Crystal record: Ba2Au4Sn2SeS5Te2 (P1)

Ba2Au4Sn2SeS5Te2 was modelled from BaAg2SnSe3Te (P1) by replacing 83.3% of the Se by S in an ordered pattern, then replacing Ag by Au.

VASP relaxed the cell in PBEsol, with PBE PAW potentials (S, Se, Sn_d, Te, Ba_sv_GW, Au), a 520 eV cutoff, Gaussian smearing of 0.02 eV. That geometry also served for the hybrid HSE06 (VASP). A copy was also relaxed with the machine-learned potential PET-OMat-S+D3(BJ).

Computing times, on virtual CPUs of a shared Intel Xeon server
Method | k-points | One run
PBEsol (VASP) | 4×4×3 | not given
r2SCAN (GPAW) | 4×4×3 | 30 min on 8 CPUs
M06-SX (VASP) | 2×2×2 | not given
HSE06 (VASP) | 2×2×2 | not given
PET-OMat-S+D3(BJ) | n/a | under 1 s on 1 CPU
One run is the wall time to compute the 16-atom cell from scratch, at fixed geometry with those k-points, plus any analysis of its bands, orbitals and charges, which differs between methods.

Spin-orbit coupling is left out of the properties listed below, though the crystal holds Te. The formation energy's elemental references include the S8 molecule.

Method | Band gap (eV) | Formation energy (eV/atom) | Volume per atom (Å³) | Bulk modulus (GPa)
PBEsol | 0.79 | −0.661 | 27.81 | n/a
HSE06 | 1.43 | n/a | n/a | n/a
PET-OMat-S+D3(BJ) | n/a | −0.700 | 28.25 | 29

In PBEsol the gap is direct; the valence edge is mainly Au s and Au d.

At 0 K, PET-OMat-S+D3(BJ) finds no imaginary vibration in a supercell of 32 atoms.

The crystal is triclinic (P1). Its primitive cell in fractional coordinates:
a, b, c = 6.754, 7.928, 8.326 Å; α, β, γ = 87.89°, 88.2°, 88.02°
S 0.7528 0.6756 0.8545
S 0.2524 0.1843 0.3577
S 0.8045 0.3169 0.5162
S 0.7003 0.8461 0.3727
S 0.1971 0.3376 0.8685
Se 0.3075 0.8013 0.0131
Au 0.0063 0.9772 0.0048
Au 0.5178 0.4832 0.5035
Au 0.9753 0.0149 0.3554
Au 0.4746 0.5047 0.8519
Sn 0.4753 0.008 0.1936
Sn 0.9781 0.504 0.6891
Te 0.2205 0.6962 0.4894
Te 0.7175 0.1982 0.9924
Ba 0.9711 0.5176 0.181
Ba 0.4805 0.0278 0.6745